Relaxed structures: SrIr2

In SrIr2, every Ir atom was replaced by Rh or Pd. Each began in the structure of SrIr2, and the atoms and the lattice relaxed within its symmetry.

SrRh2 (Fd-3m), relaxed in PBEsol (Quantum ESPRESSO):
{"group": "Fd-3m", "origin": 2, "cell": {"a": 7.626}, "sites": [["Rh", "16d", 0, 0, 0.5], ["Sr", "8a", 0.125, 0.125, 0.125]]}

SrPd2 (Fd-3m), relaxed in PBEsol (Quantum ESPRESSO):
{"group": "Fd-3m", "origin": 2, "cell": {"a": 7.778}, "sites": [["Pd", "16d", 0, 0, 0.5], ["Sr", "8a", 0.125, 0.125, 0.125]]}

SrPd2 (Fd-3m), relaxed in LDA (GPAW):
{"group": "Fd-3m", "origin": 2, "cell": {"a": 7.694}, "sites": [["Pd", "16d", 0, 0, 0.5], ["Sr", "8a", 0.125, 0.125, 0.125]]}

SrPd2 (Fd-3m), relaxed in PBE (SIESTA):
{"group": "Fd-3m", "origin": 2, "cell": {"a": 7.909}, "sites": [["Pd", "16d", 0, 0, 0.5], ["Sr", "8a", 0.125, 0.125, 0.125]]}
